Relaxed structures: Cu2MnSiSe4

In Cu2MnSiSe4, every Cu atom was replaced by Li or Au. Each began in the structure of Cu2MnSiSe4, and the atoms and the lattice relaxed within its symmetry.

Li2MnSiSe4 (I-42m), spin-polarized, relaxed in r2SCAN (VASP):
{"group": "I-42m", "cell": {"a": 5.638, "c": 11.631}, "sites": [["Li", "4d", 0, 0.5, 0.25], ["Mn", "2a", 0, 0, 0], ["Se", "8i", 0.2285, 0.2285, 0.6185], ["Si", "2b", 0, 0, 0.5]]}

Au2MnSiSe4 (I-42m), spin-polarized, unstable to distortion according to a learned potential, relaxed in r2SCAN (VASP):
{"group": "I-42m", "cell": {"a": 5.773, "c": 11.734}, "sites": [["Au", "4d", 0, 0.5, 0.25], ["Mn", "2a", 0, 0, 0], ["Se", "8i", 0.2303, 0.2303, 0.6136], ["Si", "2b", 0, 0, 0.5]]}
